Relaxed structures: SnGe4Si

Films of SnGe4Si with (100) faces were cut to different thicknesses. Hydrogen caps every broken bond. Indices refer to the conventional cell of the ordered crystal (Imm2). On the tetragonal axes of the simpler crystal in which Si and Ge aren't told apart, (100) is of the type {100}. The in-plane lattice was held at the bulk's, and all atoms relaxed.

The (100) surface of SnGe4Si (Imm2), 4.1 Å film, hydrogen-capped, relaxed in PBEsol (GPAW):
24
Lattice="17.3334 0 0 0 4.104 0 0 0 17.7962" pbc="T T F"
H 15.43 2.052 6.446
H 6.422 0 6.582
H 12.063 0 6.627
H 9.579 2.052 6.563
H 0.578 0 6.745
H 3.74 2.052 6.753
Ge 8.681 2.052 7.842
Ge 7.329 0 7.855
Si 12.927 0 7.863
Sn 14.434 2.052 7.854
Ge 1.483 0 8.02
Ge 2.834 2.052 8.026
Ge 11.501 0 9.77
Ge 10.149 2.052 9.776
Sn 5.767 0 9.943
Si 4.26 2.052 9.933
Ge 15.996 2.052 9.941
Ge 0.014 0 9.954
H 12.407 0 11.043
H 9.245 2.052 11.052
H 0.913 0 11.233
H 3.397 2.052 11.169
H 15.089 2.052 11.215
H 6.763 0 11.35

The (100) surface of SnGe4Si (Imm2), 6.1 Å film, hydrogen-capped, relaxed in PBEsol (GPAW):
30
Lattice="17.3334 0 0 0 4.104 0 0 0 19.8403" pbc="T T F"
H 15.297 2.052 6.383
H 6.539 0 6.533
H 0.589 0 6.675
H 3.759 2.052 6.713
H 9.693 2.052 6.678
H 11.942 0 6.755
Sn 14.378 2.052 7.845
Ge 7.378 0 7.854
Si 12.869 0 7.947
Ge 8.733 2.052 7.916
Ge 1.483 0 7.96
Ge 2.841 2.052 7.981
Ge 0.029 0 9.92
Sn 5.769 0 9.92
Ge 11.519 0 9.92
Si 4.238 2.052 9.92
Ge 10.128 2.052 9.92
Ge 15.978 2.052 9.92
Ge 1.483 0 11.88
Si 12.869 0 11.894
Ge 2.841 2.052 11.86
Ge 8.733 2.052 11.924
Ge 7.378 0 11.986
Sn 14.378 2.052 11.995
H 11.942 0 13.085
H 3.759 2.052 13.128
H 0.589 0 13.165
H 9.693 2.052 13.162
H 6.539 0 13.308
H 15.297 2.052 13.457

The (100) surface of SnGe4Si (Imm2), 8.2 Å film, hydrogen-capped, relaxed in PBEsol (GPAW):
36
Lattice="17.3334 0 0 0 4.104 0 0 0 21.8845" pbc="T T F"
H 15.151 2.052 6.315
H 6.622 0 6.513
H 0.633 0 6.629
H 3.807 2.052 6.712
H 11.829 0 6.84
H 9.776 2.052 6.76
Sn 14.305 2.052 7.821
Ge 1.513 0 7.925
Ge 7.426 0 7.857
Si 12.801 0 7.997
Ge 2.867 2.052 7.966
Ge 8.777 2.052 7.968
Ge 15.973 2.052 9.844
Ge 0.026 0 9.865
Sn 5.784 0 9.899
Si 4.249 2.052 9.919
Ge 11.513 0 10.019
Ge 10.114 2.052 10.019
Ge 1.448 0 11.866
Ge 2.847 2.052 11.865
Ge 7.306 0 12.04
Si 12.915 0 11.966
Ge 8.693 2.052 12.019
Sn 14.451 2.052 11.985
Ge 0.11 0 13.917
Ge 11.534 0 13.919
Si 4.135 2.052 13.888
Ge 10.179 2.052 13.96
Ge 16.092 2.052 14.028
Sn 5.638 0 14.063
H 3.163 2.052 15.044
H 1.109 0 15.124
H 12.474 0 15.172
H 9.3 2.052 15.256
H 15.289 2.052 15.372
H 6.485 0 15.569
